CoPtRu2Si5 (P3m1)

CoPtRu2Si5 was derived from CoPtNi2Si5 (P3m1; itself made from NiSi2 by substitution) by replacing Ni by Ru.

Method
r2SCAN: meta-GGA DFT (our DFT code), gave the structure
HSE06: hybrid DFT (our DFT code), at the r2SCAN geometry
PBEsol: plane-wave DFT (our DFT code), relaxed for itself

Computing times, on virtual CPUs of a shared AMD EPYC server
Method | k-points | One run
r2SCAN (our DFT code) | 10×10×4 | 81 s on 1 CPU
r2SCAN (VASP) | 10×10×4 | not given
PBEsol (our DFT code) | 10×10×4 | 40 s on 1 CPU
OFR2 (VASP) | 10×10×4 | not given
r2SCAN+rVV10 (our DFT code) | 10×10×4 | 2 min on 2 CPUs
HSE06 (our DFT code) | 10×10×4 | 95 s on 8 CPUs
HSEsol (our DFT code) | 10×10×4 | 56 s on 8 CPUs
RPA@r2SCAN (VASP) | n/a | not given
One run is the wall time to compute the 9-atom cell from scratch, at fixed geometry with those k-points, plus any analysis of its bands, orbitals and charges, which differs between methods. The RPA's time for a cell covers about twenty starts of its program, on the primitive cell and several k-meshes, which count as one run.

A machine-learned potential finds that this structure, once disturbed, distorts and gains at least 78 meV per atom. The properties listed below are for a state with no moment on Co. HSE06 tends to make a metal's bands too wide and its moments too large, so a GGA is often nearer to measurement. The density of states is a broadened average over interpolated bands, and can be 20% or more from the value at the Fermi level itself.

Structure
The crystal is trigonal (P3m1). Its primitive cell in POSCAR format:
CoPtRu2Si5
1.0
3.6454 0 0
-1.8227 3.157 0
0 0 11.4342
Si Co Ru Pt
5 1 2 1
Direct
0.6667 0.3333 0.1285
0.3333 0.6667 0.4299
0.6667 0.3333 0.5534
0 0 0.7686
0.3333 0.6667 0.8881
0.6667 0.3333 0.3634
0 0 0.9786
0.3333 0.6667 0.666
0 0 0.2236

Stability
At 0 K, the machine-learned potential PET-OMat-S finds it unstable, with imaginary vibration in a supercell of 36 atoms (down to 159i cm⁻¹). The RPA's numerical error is about 5 meV per atom in a crystal with a clear gap and 15 in one without, or at times three times that, so it doesn't resolve smaller differences. Its formation energies count from magnetic elements whose own energies can be 0.1 to 0.2 eV per atom off. In RPA@r2SCAN (VASP), at the r2SCAN geometry, this crystal's formation energy from the elements is −0.196 eV/atom.

Properties
Method | Formation energy (eV/atom) | Volume per atom (Å³) | Density of states at E_F (states/eV per atom)
r2SCAN | −0.294 | 14.62 | 0.40
HSE06 | n/a | n/a | 0.25
PBEsol | −0.361 | 14.39 | 0.55

It has no band gap in r2SCAN. It has none in HSE06 or HSEsol either.